Relaxed structures: Mg3Cd3SeTe5

Shear strain was applied to Mg3Cd3SeTe5 between [11-20] and [1-100]. The strain is the decrease of the right angle between them, in hundredths of a radian. Indices refer to the conventional cell of the ordered crystal (P3m1). Only the atoms relaxed in the strained cells.

Mg3Cd3SeTe5 (P3m1), +1.5% shear strain between [11-20] and [1-100], relaxed in PBE (VASP):
12
Lattice="2.3229 3.989 0 2.2633 -3.9546 0 0 0 -22.4615" pbc="T T T"
Cd 2.305 1.341 -22.411
Te 0.019 0 -21.378
Mg 4.582 0.035 -18.55
Te 2.282 1.341 -17.623
Mg 2.31 1.341 -14.798
Se 0.017 0 -14.184
Cd 4.585 0.035 -11.493
Te 2.285 1.341 -10.463
Cd 2.306 1.341 -7.595
Te 0.019 0 -6.566
Mg 4.583 0.034 -3.736
Te 2.284 1.341 -2.816

Mg3Cd3SeTe5 (P3m1), +3% shear strain between [11-20] and [1-100], relaxed in PBE (VASP):
12
Lattice="2.3527 4.0062 0 2.2335 -3.9374 0 0 0 -22.4615" pbc="T T T"
Cd 2.316 1.357 -22.411
Te 0.037 -0.001 -21.378
Mg 4.578 0.07 -18.55
Te 2.272 1.36 -17.623
Mg 2.327 1.358 -14.799
Se 0.034 -0.001 -14.184
Cd 4.585 0.069 -11.493
Te 2.277 1.359 -10.463
Cd 2.317 1.357 -7.595
Te 0.038 -0.001 -6.566
Mg 4.58 0.07 -3.737
Te 2.275 1.36 -2.816

Mg3Cd3SeTe5 (P3m1), +4.5% shear strain between [11-20] and [1-100], relaxed in PBE (VASP):
12
Lattice="2.3825 4.0234 0 2.2037 -3.9202 0 0 0 -22.4615" pbc="T T T"
Cd 2.329 1.373 -22.411
Te 0.056 -0.003 -21.378
Mg 4.573 0.106 -18.55
Te 2.262 1.38 -17.622
Mg 2.345 1.375 -14.799
Se 0.051 -0.002 -14.183
Cd 4.582 0.105 -11.493
Te 2.268 1.378 -10.463
Cd 2.331 1.372 -7.596
Te 0.058 -0.004 -6.566
Mg 4.576 0.105 -3.737
Te 2.265 1.379 -2.816
